Relaxed structures: TiRuRhIn

Films of TiRuRhIn with (110) faces were cut to different thicknesses. Each has the bulk's composition, and bare surfaces. The in-plane lattice was held at the bulk's, and all atoms relaxed.

The (110) surface of TiRuRhIn (F-43m), 4.4 Å film, relaxed in r2SCAN:
8
Lattice="6.2639 0 0 0 4.4292 0 0 0 15.2029" pbc="T T F"
In 0.011 2.215 6.092
Rh 1.597 0 6.644
Ru 4.717 0 6.666
Ti 3.07 2.215 6.778
Ti 6.202 0 8.425
Ru 1.585 2.215 8.537
Rh 4.729 2.215 8.559
In 3.143 0 9.111

The (110) surface of TiRuRhIn (F-43m), 4.4 Å film, relaxed in PBEsol:
8
Lattice="6.2306 0 0 0 4.4057 0 0 0 15.2029" pbc="T T F"
In 0.009 2.203 6.094
Rh 1.59 0 6.654
Ru 4.693 0 6.681
Ti 3.053 2.203 6.767
Ti 6.169 0 8.436
Ru 1.578 2.203 8.522
Rh 4.705 2.203 8.549
In 3.124 0 9.109

The (110) surface of TiRuRhIn (F-43m), 6.6 Å film, relaxed in r2SCAN:
12
Lattice="6.2639 0 0 0 4.4292 0 0 0 17.4057" pbc="T T F"
In 0.009 2.215 6.103
Rh 1.508 0 6.635
Ru 4.76 0 6.634
Ti 3.14 2.215 6.706
In 3.125 0 8.703
Ti 6.243 0 8.703
Ru 1.5 2.215 8.703
Rh 4.75 2.215 8.703
Ti 3.14 2.215 10.7
Rh 1.508 0 10.771
Ru 4.76 0 10.772
In 0.009 2.215 11.302

The (110) surface of TiRuRhIn (F-43m), 6.6 Å film, relaxed in PBEsol:
12
Lattice="6.2306 0 0 0 4.4057 0 0 0 17.4057" pbc="T T F"
In 0.009 2.203 6.102
Rh 1.494 0 6.648
Ru 4.741 0 6.649
Ti 3.123 2.203 6.719
In 3.108 0 8.703
Ti 6.211 0 8.703
Ru 1.487 2.203 8.703
Rh 4.731 2.203 8.703
Ti 3.123 2.203 10.687
Rh 1.494 0 10.758
Ru 4.741 0 10.757
In 0.009 2.203 11.304

The (110) surface of TiRuRhIn (F-43m), 8.8 Å film, relaxed in r2SCAN:
16
Lattice="6.2639 0 0 0 4.4292 0 0 0 19.6086" pbc="T T F"
In 0.007 2.215 6.104
Rh 1.531 0 6.625
Ru 4.748 0 6.641
Ti 3.136 2.215 6.65
Ti 6.247 0 8.627
Ru 1.543 2.215 8.611
Rh 4.714 2.215 8.638
In 3.13 0 8.77
In 6.262 2.215 10.838
Rh 1.582 0 10.97
Ru 4.675 0 10.998
Ti 3.115 2.215 10.982
Ti 0.004 0 12.959
Ru 1.616 2.215 12.967
Rh 4.663 2.215 12.984
In 3.139 0 13.505

The (110) surface of TiRuRhIn (F-43m), 8.8 Å film, relaxed in PBEsol:
16
Lattice="6.2306 0 0 0 4.4057 0 0 0 19.6086" pbc="T T F"
In 0.008 2.203 6.108
Rh 1.516 0 6.647
Ru 4.735 0 6.666
Ti 3.118 2.203 6.662
Ti 6.211 0 8.647
Ru 1.532 2.203 8.611
Rh 4.691 2.203 8.638
In 3.112 0 8.778
In 6.228 2.203 10.831
Rh 1.576 0 10.97
Ru 4.647 0 10.998
Ti 3.096 2.203 10.961
Ti 0.002 0 12.946
Ru 1.619 2.203 12.943
Rh 4.631 2.203 12.962
In 3.124 0 13.501
